Computed properties of Fe5Ge3 (Im-3m)

Fe5Ge3 was modelled from Fe5Si3 (Im-3m) by replacing Si by Ge.

Structure relaxed by PBEsol in the program VASP. Also run on that structure: mBEEF (VASP). Relaxed separately: the machine-learned potential MACE-MPA-0.

Computing times, on virtual CPUs of a shared Intel Xeon server
Method | k-points | One run
PBEsol (VASP) | 9×9×9 | not given
mBEEF (VASP) | 9×9×9 | not given
r2SCAN (GPAW) | 9×9×9 | 4.5 min on 8 CPUs
MACE-MPA-0 | n/a | under 1 s on 1 CPU
PBEsol+DMFT (w2dynamics) | 12×12×12 | not given
One run is the wall time to compute the 8-atom cell from scratch, at fixed geometry with those k-points, plus any analysis of its bands, orbitals and charges, which differs between methods. DMFT's k-points and times are for primitive cells, which can have fewer atoms, and one run covers its bands and all the iterations of its loop.

The orbital moments come from the runs for the magnetic anisotropy, which add spin-orbit coupling to each method's collinear density on a finer k-mesh than the one listed (in the first method, 11×11×11), with the spins along a cube axis. The element is Fe. Such a moment is a mean over its atoms, is positive along an atom's spin, and counts only what lies near the atom, in a way that differs between programs. In tests, PBEsol's were about right for Ni, but 25 to 40% below the measured ones for Fe and Co. mBEEF is a meta-GGA that was fitted to molecules, solids and adsorption together. The spins were started parallel, and another order may lie lower.

The crystal is cubic (Im-3m). Its primitive cell in extended XYZ format, in Å:
8
Lattice="-2.8238 2.8238 2.8238 2.8238 -2.8238 2.8238 2.8238 2.8238 -2.8238" pbc="T T T"
Ge 2.824 0 0
Ge 0 2.824 0
Ge 0 0 2.824
Fe 0 0 0
Fe 1.412 1.412 1.412
Fe -1.412 1.412 1.412
Fe 1.412 1.412 -1.412
Fe 1.412 -1.412 1.412

At 0 K, MACE-MPA-0 finds no imaginary vibration in a supercell of 64 atoms.

Property | PBEsol | MACE-MPA-0 | mBEEF
Formation energy (eV/atom) | −0.126 | 0.001 | n/a
Spin moment per atom (μB) | 0.49 | n/a | 1.19
Volume per atom (Å³) | 11.26 | 12.06 | n/a
Orbital moment of the most magnetic element (μB) | −0.001 | n/a | n/a

It has no band gap in PBEsol, and the states at the Fermi level are mainly Fe d. LDA in the program GPAW has no result, as it didn't converge within the allowed steps. Dynamical mean-field theory (PBEsol+DMFT in w2dynamics; U = 6.6 eV and J = 0.82 eV on Fe d) describes the paramagnet at 600 K. Such results depend on U and J. The paramagnet is a bad metal, in which d electrons of Fe scatter too strongly to form quasiparticles, so it has no mass enhancement. It has unscreened d moments of up to 2.3 μB.

A sample of this composition has been made, with a cell that fits P63/mmc (Gajić et al. (n.d.)).